Relaxed structures: BeZn2S2Te

Films of BeZn2S2Te with (010) faces were cut to different thicknesses. Each has the bulk's composition, and bare surfaces. Indices refer to the conventional cell of the ordered crystal (Imm2). The in-plane lattice was held at the bulk's, and all atoms relaxed.

The (010) surface of BeZn2S2Te (Imm2), 3.9 Å film, relaxed in r2SCAN (VASP):
12
Lattice="16.4205 0 0 0 3.8541 0 0 0 14.9591" pbc="T T F"
Te 2.057 0 5.099
Be 16.226 0 5.855
S 15.401 1.927 6.122
S 11.992 0 6.401
Zn 13.178 1.927 6.393
Zn 2.723 1.927 6.594
Zn 10.933 0 8.365
Zn 4.967 0 8.566
S 3.782 1.927 8.558
S 7.191 0 8.837
Be 8.016 1.927 9.104
Te 10.268 1.927 9.86

The (010) surface of BeZn2S2Te (Imm2), 3.9 Å film, relaxed in PBE (GPAW):
12
Lattice="16.5706 0 0 0 3.8721 0 0 0 14.9591" pbc="T T F"
Te 2.062 0 5.09
Be 16.38 0 5.861
S 15.552 1.936 6.129
S 12.092 0 6.367
Zn 13.305 1.936 6.377
Zn 2.748 1.936 6.602
Zn 11.033 0 8.357
Zn 5.019 0 8.582
S 3.807 1.936 8.592
S 7.267 0 8.83
Be 8.095 1.936 9.098
Te 10.348 1.936 9.869

The (010) surface of BeZn2S2Te (Imm2), 5.9 Å film, relaxed in r2SCAN (VASP):
18
Lattice="16.4205 0 0 0 3.8541 0 0 0 16.9182" pbc="T T F"
Te 1.186 0 6.259
S 6.938 0 6.465
S 12.512 0 6.452
Be 7.762 1.927 6.842
Zn 2.635 1.927 6.944
Zn 13.593 1.927 6.923
Be -0.001 0 8.459
Zn 5.708 0 8.459
Zn 11.299 0 8.459
S 4.347 1.927 8.459
Te 9.552 1.927 8.459
S 15.313 1.927 8.459
Zn 2.635 1.927 9.974
Zn 13.593 1.927 9.996
Be 7.762 1.927 10.076
S 6.938 0 10.453
S 12.512 0 10.466
Te 1.186 0 10.659

The (010) surface of BeZn2S2Te (Imm2), 5.9 Å film, relaxed in PBE (GPAW):
18
Lattice="16.5706 0 0 0 3.8721 0 0 0 16.9182" pbc="T T F"
Te 1.184 0 6.254
S 7.017 0 6.444
S 12.609 0 6.426
Be 7.84 1.936 6.842
Zn 2.659 1.936 6.938
Zn 13.711 1.936 6.911
Be 0.003 0 8.459
Zn 5.781 0 8.459
Zn 11.398 0 8.459
S 4.397 1.936 8.459
Te 9.633 1.936 8.459
S 15.455 1.936 8.459
Zn 2.659 1.936 9.98
Zn 13.711 1.936 10.007
Be 7.84 1.936 10.076
S 7.017 0 10.474
S 12.609 0 10.492
Te 1.184 0 10.664

The (010) surface of BeZn2S2Te (Imm2), 7.8 Å film, relaxed in r2SCAN (VASP):
24
Lattice="16.4205 0 0 0 3.8541 0 0 0 18.8772" pbc="T T F"
Te 1.226 0 6.311
S 12.59 0 6.328
S 6.813 0 6.473
Be 7.634 1.927 6.845
Zn 13.603 1.927 6.949
Zn 2.58 1.927 7.2
Zn 11.217 0 8.171
Be 16.368 0 8.396
Te 9.498 1.927 8.356
Zn 5.635 0 8.469
S 15.273 1.927 8.508
S 4.297 1.927 8.676
S 12.507 0 10.201
S 7.063 0 10.369
Zn 13.845 1.927 10.409
Te 1.288 0 10.521
Be 8.158 1.927 10.481
Zn 3.007 1.927 10.707
Zn 10.791 0 11.678
Zn 5.392 0 11.928
Be 15.844 0 12.032
S 15.024 1.927 12.404
S 4.38 1.927 12.549
Te 9.436 1.927 12.566

The (010) surface of BeZn2S2Te (Imm2), 7.8 Å film, relaxed in PBE (GPAW):
24
Lattice="16.5706 0 0 0 3.8721 0 0 0 18.8772" pbc="T T F"
Te 1.232 0 6.276
S 12.665 0 6.305
S 6.91 0 6.458
Be 7.729 1.936 6.856
Zn 13.706 1.936 6.931
Zn 2.609 1.936 7.167
Zn 11.307 0 8.184
Be 16.517 0 8.362
Te 9.573 1.936 8.393
Zn 5.7 0 8.461
S 15.416 1.936 8.479
S 4.343 1.936 8.658
S 12.628 0 10.219
S 7.131 0 10.398
Zn 13.985 1.936 10.416
Te 1.288 0 10.484
Be 8.232 1.936 10.515
Zn 3.022 1.936 10.693
Zn 10.895 0 11.71
Zn 5.421 0 11.947
Be 16.014 0 12.021
S 15.196 1.936 12.419
S 4.38 1.936 12.572
Te 9.517 1.936 12.602
